Relaxed structures: HfPt7

One point defect at a time was put into HfPt7: Hf vacancy; Hf-on-Pt antisite (next to 12 Pt); N interstitial. The perfect cell has 32 atoms. Its lattice was held, and the atoms relaxed.

HfPt7 (C2/m), relaxed in r2SCAN:
{"group": "C2/m", "cell": {"a": 5.614, "b": 5.614, "c": 8.462, "beta": 109.37}, "sites": [["Hf", "2a", 0, 0, 0], ["Pt", "2b", 0, 0.5, 0], ["Pt", "4i", 0.2457, 0.5, 0.4912], ["Pt", "8j", 0.1268, 0.25, 0.7535]]}

HfPt7 (C2/m), relaxed in PBEsol:
{"group": "C2/m", "cell": {"a": 5.581, "b": 5.581, "c": 8.413, "beta": 109.37}, "sites": [["Hf", "2a", 0, 0, 0], ["Pt", "2b", 0, 0.5, 0], ["Pt", "4i", 0.2462, 0.5, 0.4922], ["Pt", "8j", 0.1264, 0.2501, 0.7526]]}

A neutral Hf vacancy in HfPt7 (C2/m), 32-atom cell, relaxed in r2SCAN:
{"group": "C2/m", "cell": {"a": 11.228, "b": 11.228, "c": 8.462, "beta": 109.37}, "sites": [["Hf", "2b", 0, 0.5, 0], ["Hf", "4e", 0.25, 0.25, 0], ["Pt", "4g", 0, 0.2447, 0], ["Pt", "4i", 0.1273, 0, 0.5099], ["Pt", "4i", 0.1282, 0.5, 0.5116], ["Pt", "4i", 0.2446, 0, 0.9984], ["Pt", "8j", 0.0617, 0.1237, 0.7551], ["Pt", "8j", 0.0644, 0.3746, 0.7551], ["Pt", "8j", 0.1227, 0.2498, 0.4907], ["Pt", "8j", 0.1839, 0.1229, 0.2428], ["Pt", "8j", 0.1865, 0.374, 0.2463]]}

A neutral Hf vacancy in HfPt7 (C2/m), 32-atom cell, relaxed in PBEsol:
{"group": "C2/m", "cell": {"a": 11.163, "b": 11.163, "c": 8.413, "beta": 109.37}, "sites": [["Hf", "2b", 0, 0.5, 0], ["Hf", "4e", 0.25, 0.25, 0], ["Pt", "4g", 0, 0.2448, 0], ["Pt", "4i", 0.1271, 0, 0.509], ["Pt", "4i", 0.1279, 0.5, 0.5104], ["Pt", "4i", 0.2448, 0, 0.9986], ["Pt", "8j", 0.0615, 0.1237, 0.7542], ["Pt", "8j", 0.0641, 0.3746, 0.7541], ["Pt", "8j", 0.1231, 0.2498, 0.492], ["Pt", "8j", 0.1841, 0.1229, 0.2439], ["Pt", "8j", 0.1867, 0.3741, 0.2471]]}

A neutral Hf-on-Pt antisite (next to 12 Pt) in HfPt7 (C2/m), 32-atom cell, relaxed in r2SCAN:
32
Lattice="-7.9397 0 0 0 7.9397 0 1.9849 1.9849 -7.9825" pbc="T T T"
Hf -5.957 1.983 -7.966
Pt 0.004 3.967 -7.95
Hf -1.983 5.957 -7.977
Pt -3.973 7.944 -7.95
Pt -3.974 1.984 -5.998
Pt 0.003 1.972 -5.99
Pt -5.956 3.966 -5.998
Pt -1.983 3.964 -6.018
Pt -3.976 5.956 -6.018
Pt 0.005 5.967 -6.013
Pt -5.967 7.943 -5.99
Pt -1.973 7.945 -6.013
Pt -3.953 3.987 -4.054
Pt -0.018 3.988 -4.055
Pt -3.952 7.922 -4.055
Hf -1.984 5.956 -3.962
Pt -0.019 7.92 -4.035
Pt -5.952 1.987 -3.91
Pt -1.988 1.987 -3.934
Pt -5.953 5.952 -3.934
Pt -3.971 1.986 -1.971
Pt 0.001 1.984 -1.973
Pt -5.953 3.969 -1.971
Pt -1.985 3.957 -1.986
Pt -3.983 5.954 -1.986
Pt 0.014 5.954 -1.985
Pt -5.956 7.941 -1.973
Pt -1.985 7.954 -1.985
Pt -5.958 1.981 0
Hf -0.002 3.972 -0.024
Pt -1.982 5.958 -0.023
Hf -3.968 7.938 -0.024

A neutral Hf-on-Pt antisite (next to 12 Pt) in HfPt7 (C2/m), 32-atom cell, relaxed in PBEsol:
32
Lattice="-7.8932 0 0 0 7.8932 0 1.9733 1.9733 -7.9362" pbc="T T T"
Hf -5.922 1.971 -7.923
Pt 0.004 3.944 -7.906
Hf -1.971 5.922 -7.931
Pt -3.95 7.897 -7.906
Pt -3.951 1.973 -5.958
Pt 0.004 1.962 -5.952
Pt -5.921 3.942 -5.958
Pt -1.972 3.941 -5.977
Pt -3.952 5.921 -5.977
Pt 0.005 5.93 -5.972
Pt -5.931 7.897 -5.952
Pt -1.963 7.899 -5.972
Pt -3.934 3.96 -4.024
Pt -0.013 3.96 -4.026
Pt -3.933 7.88 -4.026
Pt -0.014 7.879 -4.009
Pt -5.918 1.975 -3.898
Pt -1.976 1.975 -3.916
Pt -5.918 5.918 -3.916
Hf -1.973 5.92 -3.942
Pt -3.948 1.974 -1.966
Pt 0.001 1.973 -1.969
Pt -5.919 3.945 -1.966
Pt -1.974 3.932 -1.977
Pt -3.961 5.919 -1.977
Pt 0.015 5.919 -1.977
Pt -5.921 7.894 -1.969
Pt -1.974 7.908 -1.977
Pt -5.923 1.97 0
Hf -0.001 3.948 -0.02
Pt -1.97 5.923 -0.023
Hf -3.945 7.892 -0.02

A neutral N interstitial in HfPt7 (C2/m), 32-atom cell, relaxed in r2SCAN:
{"group": "P-1", "cell": {"a": 7.94, "b": 7.94, "c": 8.462, "alpha": 103.57, "beta": 103.57, "gamma": 90.0}, "sites": [["Hf", "2i", 0.0001, 0.2472, 0], ["Hf", "2i", 0.4999, 0.237, 0], ["N", "1e", 0.5, 0.5, 0], ["Pt", "2i", 0.0613, 0.0612, 0.2466], ["Pt", "2i", 0.0621, 0.563, 0.2493], ["Pt", "2i", 0.123, 0.3759, 0.5062], ["Pt", "2i", 0.1267, 0.8776, 0.5078], ["Pt", "2i", 0.1871, 0.1866, 0.7518], ["Pt", "2i", 0.1878, 0.6894, 0.7527], ["Pt", "2i", 0.2331, 0.4999, 0.9996], ["Pt", "2i", 0.2484, 0.9999, 0.9999], ["Pt", "2i", 0.3111, 0.3106, 0.2465], ["Pt", "2i", 0.3112, 0.8132, 0.2479], ["Pt", "2i", 0.3693, 0.6233, 0.4919], ["Pt", "2i", 0.3722, 0.1223, 0.4899], ["Pt", "2i", 0.4336, 0.4323, 0.7349], ["Pt", "2i", 0.4373, 0.9382, 0.75]]}

A neutral N interstitial in HfPt7 (C2/m), 32-atom cell, relaxed in PBEsol:
{"group": "P-1", "cell": {"a": 7.893, "b": 7.893, "c": 8.413, "alpha": 103.57, "beta": 103.57, "gamma": 90.0}, "sites": [["Hf", "2i", 0.0001, 0.2473, 0.0001], ["Hf", "2i", 0.4999, 0.2365, 0.0001], ["N", "1e", 0.5, 0.5, 0], ["Pt", "2i", 0.0616, 0.0614, 0.2476], ["Pt", "2i", 0.0621, 0.5629, 0.2494], ["Pt", "2i", 0.1233, 0.3758, 0.5056], ["Pt", "2i", 0.1264, 0.8773, 0.5069], ["Pt", "2i", 0.1868, 0.1864, 0.7511], ["Pt", "2i", 0.1873, 0.6892, 0.7517], ["Pt", "2i", 0.2341, 0.4999, 0.9997], ["Pt", "2i", 0.2482, 0, 0.9999], ["Pt", "2i", 0.3112, 0.3108, 0.2477], ["Pt", "2i", 0.3113, 0.8134, 0.2487], ["Pt", "2i", 0.3698, 0.6234, 0.4926], ["Pt", "2i", 0.3725, 0.1226, 0.4912], ["Pt", "2i", 0.4339, 0.4329, 0.7358], ["Pt", "2i", 0.437, 0.9379, 0.749]]}
